Relaxed structures: HfTi4NbN6

One point defect at a time was put into HfTi4NbN6: Nb-on-Ti antisite (site 1 of 4); Ti-on-Nb antisite. The perfect cell has 48 atoms. Its lattice was held, and the atoms relaxed.

A neutral Nb-on-Ti antisite (site 1 of 4) in HfTi4NbN6 (P4mm), 48-atom cell, relaxed in r2SCAN:
{"group": "I4mm", "cell": {"a": 6.126, "c": 25.943}, "sites": [["Hf", "2a", 0, 0, 0.3308], ["Hf", "2a", 0, 0, 0.8292], ["Hf", "4b", 0, 0.5, 0.3311], ["N", "2a", 0, 0, 0.0847], ["N", "2a", 0, 0, 0.2472], ["N", "2a", 0, 0, 0.418], ["N", "2a", 0, 0, 0.5845], ["N", "2a", 0, 0, 0.7464], ["N", "2a", 0, 0, 0.9135], ["N", "4b", 0, 0.5, 0.0843], ["N", "4b", 0, 0.5, 0.2471], ["N", "4b", 0, 0.5, 0.4178], ["N", "8c", 0.2455, 0.2455, 0.5058], ["N", "8c", 0.2499, 0.2499, 0.1643], ["N", "8c", 0.2499, 0.2499, 0.3315], ["Nb", "2a", 0, 0, 0], ["Nb", "8c", 0.249, 0.249, 0.924], ["Ti", "2a", 0, 0, 0.1663], ["Ti", "2a", 0, 0, 0.5022], ["Ti", "2a", 0, 0, 0.6661], ["Ti", "4b", 0, 0.5, 0.0017], ["Ti", "4b", 0, 0.5, 0.1659], ["Ti", "8c", 0.2479, 0.2479, 0.5852], ["Ti", "8c", 0.2488, 0.2488, 0.243]]}

A neutral Nb-on-Ti antisite (site 1 of 4) in HfTi4NbN6 (P4mm), 48-atom cell, relaxed in PBEsol:
{"group": "I4mm", "cell": {"a": 6.088, "c": 25.726}, "sites": [["Hf", "2a", 0, 0, 0.3311], ["Hf", "2a", 0, 0, 0.8299], ["Hf", "4b", 0, 0.5, 0.3319], ["N", "2a", 0, 0, 0.0848], ["N", "2a", 0, 0, 0.2468], ["N", "2a", 0, 0, 0.4187], ["N", "2a", 0, 0, 0.5843], ["N", "2a", 0, 0, 0.7462], ["N", "2a", 0, 0, 0.9151], ["N", "4b", 0, 0.5, 0.084], ["N", "4b", 0, 0.5, 0.2469], ["N", "4b", 0, 0.5, 0.419], ["N", "8c", 0.2456, 0.2456, 0.5048], ["N", "8c", 0.25, 0.25, 0.8313], ["N", "8c", 0.25, 0.25, 0.1649], ["Nb", "2a", 0, 0, 0.0009], ["Nb", "8c", 0.2499, 0.2499, 0.9223], ["Ti", "2a", 0, 0, 0.166], ["Ti", "2a", 0, 0, 0.5024], ["Ti", "2a", 0, 0, 0.6659], ["Ti", "4b", 0, 0.5, 0.0022], ["Ti", "4b", 0, 0.5, 0.1653], ["Ti", "8c", 0.2483, 0.2483, 0.5851], ["Ti", "8c", 0.2492, 0.2492, 0.244]]}

A neutral Ti-on-Nb antisite in HfTi4NbN6 (P4mm), 48-atom cell, relaxed in r2SCAN:
{"group": "I4mm", "cell": {"a": 6.126, "c": 25.943}, "sites": [["Hf", "8c", 0.2497, 0.2497, 0.5817], ["N", "2a", 0, 0, 0.082], ["N", "2a", 0, 0, 0.2552], ["N", "2a", 0, 0, 0.4141], ["N", "2a", 0, 0, 0.5822], ["N", "2a", 0, 0, 0.7531], ["N", "2a", 0, 0, 0.9142], ["N", "4b", 0, 0.5, 0.0816], ["N", "4b", 0, 0.5, 0.2551], ["N", "4b", 0, 0.5, 0.4142], ["N", "8c", 0.2436, 0.2436, 0.6682], ["N", "8c", 0.2496, 0.2496, 0.8339], ["N", "8c", 0.2499, 0.2499, 0.4973], ["Nb", "2a", 0, 0, 0.1733], ["Nb", "4b", 0, 0.5, 0.1735], ["Ti", "2a", 0, 0, 0.3339], ["Ti", "2a", 0, 0, 0.4931], ["Ti", "2a", 0, 0, 0.6742], ["Ti", "2a", 0, 0, 0.8339], ["Ti", "2a", 0, 0, 0.9933], ["Ti", "4b", 0, 0.5, 0.3343], ["Ti", "4b", 0, 0.5, 0.4931], ["Ti", "8c", 0.2496, 0.2496, 0.9157], ["Ti", "8c", 0.2499, 0.2499, 0.7516]]}

A neutral Ti-on-Nb antisite in HfTi4NbN6 (P4mm), 48-atom cell, relaxed in PBEsol:
{"group": "I4mm", "cell": {"a": 6.088, "c": 25.726}, "sites": [["Hf", "8c", 0.2498, 0.2498, 0.5821], ["N", "2a", 0, 0, 0.0815], ["N", "2a", 0, 0, 0.2542], ["N", "2a", 0, 0, 0.4145], ["N", "2a", 0, 0, 0.5825], ["N", "2a", 0, 0, 0.7527], ["N", "2a", 0, 0, 0.9147], ["N", "4b", 0, 0.5, 0.0813], ["N", "4b", 0, 0.5, 0.2543], ["N", "4b", 0, 0.5, 0.4147], ["N", "8c", 0.2439, 0.2439, 0.6691], ["N", "8c", 0.2497, 0.2497, 0.8337], ["N", "8c", 0.2497, 0.2497, 0.497], ["Nb", "2a", 0, 0, 0.1718], ["Nb", "4b", 0, 0.5, 0.1719], ["Ti", "2a", 0, 0, 0.3339], ["Ti", "2a", 0, 0, 0.4939], ["Ti", "2a", 0, 0, 0.6733], ["Ti", "2a", 0, 0, 0.8339], ["Ti", "2a", 0, 0, 0.9944], ["Ti", "4b", 0, 0.5, 0.3345], ["Ti", "4b", 0, 0.5, 0.494], ["Ti", "8c", 0.2493, 0.2493, 0.752], ["Ti", "8c", 0.2497, 0.2497, 0.9154]]}
